Relaxed structures: Cu3TaTe4

In Cu3TaTe4, every Ta atom was replaced by Nb or Sb. Each began in the structure of Cu3TaTe4, and the atoms and the lattice relaxed within its symmetry.

Cu3TaTe4 (P-43m), relaxed in PBEsol (VASP):
{"group": "P-43m", "cell": {"a": 5.863}, "sites": [["Cu", "3d", 0, 0, 0.5], ["Ta", "1a", 0, 0, 0], ["Te", "4e", 0.261, 0.261, 0.261]]}

Cu3TaTe4 (P-43m), relaxed in LDA (GPAW):
{"group": "P-43m", "cell": {"a": 5.78}, "sites": [["Cu", "3d", 0, 0, 0.5], ["Ta", "1a", 0, 0, 0], ["Te", "4e", 0.2622, 0.2622, 0.2622]]}

Cu3SbTe4 (P-43m), relaxed in LDA (GPAW):
{"group": "P-43m", "cell": {"a": 5.689}, "sites": [["Cu", "3d", 0, 0, 0.5], ["Sb", "1a", 0, 0, 0], ["Te", "4e", 0.2932, 0.2932, 0.2932]]}
